Relaxed structures: Fe2B

In Fe2B, one B atom in 8 was replaced by N or S. All runs used one cell of 24 atoms, in which the atoms and the lattice relaxed.

N substituting for B in Fe2B (I4/mcm), 1 in 8, spin-polarized, relaxed in PBEsol:
{"group": "I422", "cell": {"a": 7.009, "c": 8.447}, "sites": [["B", "2b", 0, 0, 0.5], ["B", "4c", 0, 0.5, 0], ["B", "4d", 0, 0.5, 0.25], ["B", "4e", 0, 0, 0.2761], ["Fe", "16k", 0.0797, 0.2444, 0.8738], ["Fe", "16k", 0.0855, 0.2533, 0.3765], ["N", "2a", 0, 0, 0]]}

N substituting for B in Fe2B (I4/mcm), 1 in 8, spin-polarized, relaxed in r2SCAN (doubtful):
{"group": "I422", "cell": {"a": 7.157, "c": 8.6}, "sites": [["B", "2b", 0, 0, 0.5], ["B", "4c", 0, 0.5, 0], ["B", "4d", 0, 0.5, 0.25], ["B", "4e", 0, 0, 0.2815], ["Fe", "16k", 0.0784, 0.2453, 0.8721], ["Fe", "16k", 0.0851, 0.2538, 0.3773], ["N", "2a", 0, 0, 0]]}

S substituting for B in Fe2B (I4/mcm), 1 in 8, spin-polarized, relaxed in PBEsol:
{"group": "I422", "cell": {"a": 7.09, "c": 8.462}, "sites": [["B", "2b", 0, 0, 0.5], ["B", "4c", 0, 0.5, 0], ["B", "4d", 0, 0.5, 0.25], ["B", "4e", 0, 0, 0.2713], ["Fe", "16k", 0.0836, 0.2538, 0.8702], ["Fe", "16k", 0.0851, 0.2514, 0.3767], ["S", "2a", 0, 0, 0]]}

S substituting for B in Fe2B (I4/mcm), 1 in 8, spin-polarized, relaxed in r2SCAN (doubtful):
{"group": "I422", "cell": {"a": 7.251, "c": 8.588}, "sites": [["B", "2b", 0, 0, 0.5], ["B", "4c", 0, 0.5, 0], ["B", "4d", 0, 0.5, 0.25], ["B", "4e", 0, 0, 0.2773], ["Fe", "16k", 0.0814, 0.2553, 0.8697], ["Fe", "16k", 0.0856, 0.252, 0.3769], ["S", "2a", 0, 0, 0]]}
